Relaxed structures: Y2Cu2O5

Films of Y2Cu2O5 were cut with (010) or (100) faces. Each has the bulk's composition, and bare surfaces. Indices refer to the conventional cell of the ordered crystal (C2/m). The in-plane lattice was held at the bulk's, and all atoms relaxed.

The (010) surface of Y2Cu2O5 (C2/m), 7.8 Å film, relaxed in r2SCAN:
36
Lattice="11.4955 0.0242 0 -0.1298 4.8631 0 0 0 18.8251" pbc="T T F"
O 10.489 1.401 6.425
O 0.877 3.487 6.425
O 3.441 0.414 6.521
Cu 6.881 1.018 6.521
Cu 4.485 3.87 6.521
O 7.925 4.473 6.521
Y 1.335 1.062 6.587
Y 10.031 3.825 6.587
O 5.683 2.444 6.71
O 0 0 8.281
Y 4.345 1.361 8.304
Y 7.021 3.527 8.304
Cu 10.315 1.456 8.365
O 2.104 1.906 8.433
O 9.262 2.981 8.433
Cu 1.051 3.431 8.365
O 6.77 1.046 8.602
O 4.595 3.842 8.602
O 10.408 1.422 10.223
O 0.958 3.465 10.223
O 3.579 0.538 10.392
O 7.787 4.35 10.392
Cu 6.863 1.012 10.46
Y 1.338 1.083 10.521
O 5.683 2.444 10.544
Y 10.028 3.804 10.521
Cu 4.502 3.876 10.46
O 0 0 12.116
Y 4.348 1.381 12.238
Y 7.018 3.506 12.238
Cu 10.298 1.45 12.304
O 2.242 2.029 12.304
O 9.123 2.858 12.304
Cu 1.068 3.437 12.304
O 6.69 1.067 12.4
O 4.676 3.82 12.4

The (010) surface of Y2Cu2O5 (C2/m), 7.8 Å film, relaxed in PBEsol:
36
Lattice="11.4678 -0.0001 0 -0.1397 4.8236 0 0 0 18.8251" pbc="T T F"
O 10.451 1.383 6.417
O 0.877 3.441 6.417
O 3.43 0.399 6.534
Cu 6.845 0.985 6.534
Cu 4.483 3.838 6.534
O 7.899 4.424 6.534
Y 1.33 1.061 6.595
Y 9.998 3.763 6.595
O 5.664 2.412 6.701
O 0 0 8.218
Y 4.331 1.333 8.31
Y 6.997 3.49 8.31
Cu 10.295 1.427 8.352
O 2.1 1.88 8.441
O 9.228 2.943 8.441
Cu 1.033 3.396 8.352
O 6.73 1.048 8.614
O 4.598 3.776 8.614
O 10.402 1.364 10.211
O 0.926 3.459 10.211
O 3.564 0.531 10.384
O 7.765 4.292 10.384
Cu 6.837 0.984 10.473
Y 1.333 1.079 10.515
Y 9.995 3.745 10.515
Cu 4.491 3.839 10.473
O 5.664 2.412 10.607
O 0 0 12.125
Y 4.334 1.351 12.23
Y 6.994 3.472 12.23
Cu 10.287 1.426 12.291
O 2.235 2.012 12.291
O 9.094 2.811 12.291
Cu 1.041 3.397 12.291
O 6.681 1.029 12.408
O 4.647 3.794 12.408
